Relaxed structures: Hf3NbC4

One point defect at a time was put into Hf3NbC4: Nb vacancy; Nb-on-Hf antisite (site 1 of 2); Hf vacancy (site 2 of 2). The perfect cell has 32 atoms. Its lattice was held, and the atoms relaxed.

Hf3NbC4 (R-3m), relaxed in r2SCAN:
{"group": "R-3m", "cell": {"a": 3.25, "c": 31.869}, "sites": [["C", "6c", 0, 0, 0.1244], ["C", "6c", 0, 0, 0.3733], ["Hf", "3b", 0, 0, 0.5], ["Hf", "6c", 0, 0, 0.2508], ["Nb", "3a", 0, 0, 0]]}

Hf3NbC4 (R-3m), relaxed in r2SCAN+rVV10:
{"group": "R-3m", "cell": {"a": 3.244, "c": 31.805}, "sites": [["C", "6c", 0, 0, 0.1244], ["C", "6c", 0, 0, 0.3733], ["Hf", "3b", 0, 0, 0.5], ["Hf", "6c", 0, 0, 0.2508], ["Nb", "3a", 0, 0, 0]]}

A neutral Nb vacancy in Hf3NbC4 (R-3m), 32-atom cell, relaxed in r2SCAN:
{"group": "R-3m", "cell": {"a": 6.501, "c": 31.869}, "sites": [["C", "6c", 0, 0, 0.1236], ["C", "6c", 0, 0, 0.3728], ["C", "18h", 0.0012, 0.5006, 0.1246], ["C", "18h", 0.015, 0.5075, 0.374], ["Hf", "3b", 0, 0, 0.5], ["Hf", "6c", 0, 0, 0.25], ["Hf", "9d", 0, 0.5, 0.5], ["Hf", "18h", 0.0042, 0.5021, 0.7474], ["Nb", "9e", 0, 0.5, 0]]}

A neutral Nb vacancy in Hf3NbC4 (R-3m), 32-atom cell, relaxed in PBE:
{"group": "R-3m", "cell": {"a": 6.514, "c": 31.925}, "sites": [["C", "6c", 0, 0, 0.1236], ["C", "6c", 0, 0, 0.3728], ["C", "18h", 0.0012, 0.5006, 0.1245], ["C", "18h", 0.0141, 0.5071, 0.3737], ["Hf", "3b", 0, 0, 0.5], ["Hf", "6c", 0, 0, 0.2501], ["Hf", "9d", 0, 0.5, 0.5], ["Hf", "18h", 0.0039, 0.5019, 0.7474], ["Nb", "9e", 0, 0.5, 0]]}

A neutral Nb-on-Hf antisite (site 1 of 2) in Hf3NbC4 (R-3m), 32-atom cell, relaxed in r2SCAN:
{"group": "R3m", "cell": {"a": 6.501, "c": 31.869}, "sites": [["C", "3a", 0, 0, 0.1246], ["C", "3a", 0, 0, 0.3731], ["C", "3a", 0, 0, 0.6265], ["C", "3a", 0, 0, 0.8758], ["C", "9b", 0.0003, 0.5001, 0.1246], ["C", "9b", 0.004, 0.502, 0.8763], ["C", "9b", 0.1667, 0.3335, 0.7065], ["C", "9b", 0.1682, 0.3365, 0.9595], ["Hf", "3a", 0, 0, 0.5004], ["Hf", "3a", 0, 0, 0.7491], ["Hf", "9b", 0.1667, 0.3334, 0.0824], ["Hf", "9b", 0.1669, 0.3338, 0.8335], ["Hf", "9b", 0.1669, 0.3339, 0.5844], ["Nb", "3a", 0, 0, 0.2513], ["Nb", "3a", 0, 0, 0.9992], ["Nb", "9b", 0.0009, 0.5005, 0.9997]]}

A neutral Nb-on-Hf antisite (site 1 of 2) in Hf3NbC4 (R-3m), 32-atom cell, relaxed in PBE:
{"group": "R3m", "cell": {"a": 6.514, "c": 31.925}, "sites": [["C", "3a", 0, 0, 0.1245], ["C", "3a", 0, 0, 0.373], ["C", "3a", 0, 0, 0.6266], ["C", "3a", 0, 0, 0.8758], ["C", "9b", 0.0003, 0.5002, 0.1245], ["C", "9b", 0.0043, 0.5022, 0.8763], ["C", "9b", 0.1668, 0.3335, 0.7063], ["C", "9b", 0.1684, 0.3367, 0.9596], ["Hf", "3a", 0, 0, 0.5005], ["Hf", "3a", 0, 0, 0.749], ["Hf", "9b", 0.1667, 0.3334, 0.0823], ["Hf", "9b", 0.1669, 0.3338, 0.8335], ["Hf", "9b", 0.1669, 0.3339, 0.5845], ["Nb", "3a", 0, 0, 0.2513], ["Nb", "3a", 0, 0, 0.9993], ["Nb", "9b", 0.001, 0.5005, 0.9997]]}

A neutral Hf vacancy (site 2 of 2) in Hf3NbC4 (R-3m), 32-atom cell, relaxed in r2SCAN:
{"group": "R-3m", "cell": {"a": 6.501, "c": 31.869}, "sites": [["C", "6c", 0, 0, 0.1264], ["C", "6c", 0, 0, 0.375], ["C", "18h", 0.0006, 0.5003, 0.1276], ["C", "18h", 0.0112, 0.5056, 0.3779], ["Hf", "6c", 0, 0, 0.2493], ["Hf", "9e", 0, 0.5, 0], ["Hf", "18h", 0.0055, 0.5027, 0.7488], ["Nb", "3b", 0, 0, 0.5], ["Nb", "9d", 0, 0.5, 0.5]]}

A neutral Hf vacancy (site 2 of 2) in Hf3NbC4 (R-3m), 32-atom cell, relaxed in PBE:
{"group": "R-3m", "cell": {"a": 6.514, "c": 31.925}, "sites": [["C", "6c", 0, 0, 0.1249], ["C", "6c", 0, 0, 0.3735], ["C", "18h", 0.0004, 0.5002, 0.6275], ["C", "18h", 0.0102, 0.5051, 0.8777], ["Hf", "6c", 0, 0, 0.2509], ["Hf", "9d", 0, 0.5, 0.5], ["Hf", "18h", 0.0049, 0.5024, 0.2491], ["Nb", "3a", 0, 0, 0], ["Nb", "9e", 0, 0.5, 0]]}

A neutral Hf vacancy (site 2 of 2) in Hf3NbC4 (R-3m), 32-atom cell, relaxed in r2SCAN+rVV10:
{"group": "R-3m", "cell": {"a": 6.488, "c": 31.805}, "sites": [["C", "6c", 0, 0, 0.1264], ["C", "6c", 0, 0, 0.375], ["C", "18h", 0.0005, 0.5003, 0.1275], ["C", "18h", 0.0108, 0.5054, 0.3778], ["Hf", "6c", 0, 0, 0.2493], ["Hf", "9e", 0, 0.5, 0], ["Hf", "18h", 0.0053, 0.5027, 0.7488], ["Nb", "3b", 0, 0, 0.5], ["Nb", "9d", 0, 0.5, 0.5]]}
